Li2TeS (P3)

This crystal was built from Na2TeS (P3; itself made from NaS by substitution) by replacing Na by Li.

How was it computed?
Structure relaxed by PBE in the program GPAW.

Computing times, on virtual CPUs of a shared server
Method | k-points | One run
PBE (GPAW) | 4×4×5 | 65 s on 2 CPUs
One run is the wall time to compute the 12-atom cell from scratch, at fixed geometry with those k-points, plus any analysis of its bands, orbitals and charges, which differs between methods.

A machine-learned potential finds that this structure, once disturbed, distorts and gains at least 18 meV per atom. The density of states is a broadened average over interpolated bands, and can be 20% or more from the value at the Fermi level itself. The formation energy's elemental references include the S8 molecule.

What does the calculation predict?
Property | PBE
Formation energy (eV/atom) | −0.793
Volume per atom (Å³) | 22.20
Density of states within 0.4 eV of E_F (states/eV per atom) | 0.19

It has no band gap in PBE, and the states at the Fermi level are mainly Te p and S p.

What is known of its stability?
The machine-learned potential PET-MAD-S 1.6 relaxes the crystal into a higher symmetry, or very nearly so.

Where are the atoms?
{"space_group": "P3 (No. 143)", "abc_angstrom": [7.464, 7.464, 5.522], "angles": [90, 90, 120], "sites": [["Li", "3d", 0.3183, 0.0357, 0.0419], ["Li", "3d", 0.0092, 0.6249, 0.4653], ["S", "1a", 0, 0, 0.8948], ["S", "1b", 0.3333, 0.6667, 0.5998], ["S", "1c", 0.6667, 0.3333, 0.2246], ["Te", "1a", 0, 0, 0.4437], ["Te", "1b", 0.3333, 0.6667, 0.0522], ["Te", "1c", 0.6667, 0.3333, 0.7631]]}